Relaxed structures: Cu2O

The amount of Ge in Cu2O was varied, by putting it in place of one Cu atom in cells of 48, 24 and 12 atoms. In each cell the atoms and the lattice relaxed.

Cu2O (Pn-3m), relaxed in MS2 (GPAW):
{"group": "Pn-3m", "origin": 2, "cell": {"a": 4.259}, "sites": [["Cu", "4c", 0, 0, 0.5], ["O", "2a", 0.25, 0.25, 0.25]]}

Ge substituting for Cu in Cu2O (Pn-3m), 3.12% Ge, relaxed in r2SCAN (our DFT code):
{"group": "R-3m", "cell": {"a": 11.786, "c": 15.426}, "sites": [["Cu", "3b", 0, 0, 0.5], ["Cu", "9d", 0, 0.5, 0.5], ["Cu", "9e", 0, 0.5, 0], ["Cu", "18f", 0, 0.2397, 0], ["Cu", "18g", 0, 0.2464, 0.5], ["Cu", "18h", 0.0833, 0.1667, 0.6676], ["Cu", "18h", 0.0835, 0.1671, 0.1799], ["Ge", "3a", 0, 0, 0], ["O", "6c", 0, 0, 0.1382], ["O", "6c", 0, 0, 0.3798], ["O", "18h", 0.0004, 0.5002, 0.6196], ["O", "18h", 0.0054, 0.5027, 0.1188]]}

Ge substituting for Cu in Cu2O (Pn-3m), 3.12% Ge, relaxed in PBEsol (Quantum ESPRESSO):
{"group": "R-3m", "cell": {"a": 11.443, "c": 15.985}, "sites": [["Cu", "3b", 0, 0, 0.5], ["Cu", "9d", 0, 0.5, 0.5], ["Cu", "9e", 0, 0.5, 0], ["Cu", "18f", 0, 0.2427, 0], ["Cu", "18g", 0, 0.2469, 0.5], ["Cu", "18h", 0.0829, 0.1658, 0.6686], ["Cu", "18h", 0.0832, 0.1664, 0.1796], ["Ge", "3a", 0, 0, 0], ["O", "6c", 0, 0, 0.1315], ["O", "6c", 0, 0, 0.3839], ["O", "18h", 0.0003, 0.5001, 0.6153], ["O", "18h", 0.0061, 0.503, 0.1143]]}

Ge substituting for Cu in Cu2O (Pn-3m), 6.25% Ge, spin-polarized, relaxed in r2SCAN (our DFT code):
{"group": "R-3m", "cell": {"a": 11.573, "c": 8.077}, "sites": [["Cu", "9e", 0, 0.5, 0], ["Cu", "18f", 0, 0.2383, 0], ["Cu", "18h", 0.0835, 0.167, 0.6413], ["Ge", "3a", 0, 0, 0], ["O", "6c", 0, 0, 0.2656], ["O", "18h", 0.0055, 0.5028, 0.7719]]}

Ge substituting for Cu in Cu2O (Pn-3m), 6.25% Ge, spin-polarized, relaxed in PBEsol (Quantum ESPRESSO):
{"group": "R-3m", "cell": {"a": 11.225, "c": 8.346}, "sites": [["Cu", "9e", 0, 0.5, 0], ["Cu", "18f", 0, 0.2419, 0], ["Cu", "18h", 0.0826, 0.1652, 0.6397], ["Ge", "3a", 0, 0, 0], ["O", "6c", 0, 0, 0.2534], ["O", "18h", 0.0062, 0.5031, 0.779]]}

Ge substituting for Cu in Cu2O (Pn-3m), 12.5% Ge, relaxed in r2SCAN (our DFT code):
{"group": "R-3m", "cell": {"a": 5.492, "c": 17.807}, "sites": [["Cu", "3b", 0, 0, 0.5], ["Cu", "9d", 0, 0.5, 0.5], ["Cu", "9e", 0, 0.5, 0], ["Ge", "3a", 0, 0, 0], ["O", "6c", 0, 0, 0.1173], ["O", "6c", 0, 0, 0.3914]]}

Ge substituting for Cu in Cu2O (Pn-3m), 12.5% Ge, relaxed in PBEsol (Quantum ESPRESSO):
{"group": "R-3m", "cell": {"a": 5.399, "c": 18.001}, "sites": [["Cu", "3b", 0, 0, 0.5], ["Cu", "9d", 0, 0.5, 0.5], ["Cu", "9e", 0, 0.5, 0], ["Ge", "3a", 0, 0, 0], ["O", "6c", 0, 0, 0.1151], ["O", "6c", 0, 0, 0.3929]]}

Ge substituting for Cu in Cu2O (Pn-3m), 12.5% Ge, relaxed in MS2 (GPAW):
{"group": "R-3m", "cell": {"a": 5.386, "c": 18.327}, "sites": [["Cu", "3b", 0, 0, 0.5], ["Cu", "9d", 0, 0.5, 0.5], ["Cu", "9e", 0, 0.5, 0], ["Ge", "3a", 0, 0, 0], ["O", "6c", 0, 0, 0.1137], ["O", "6c", 0, 0, 0.3934]]}
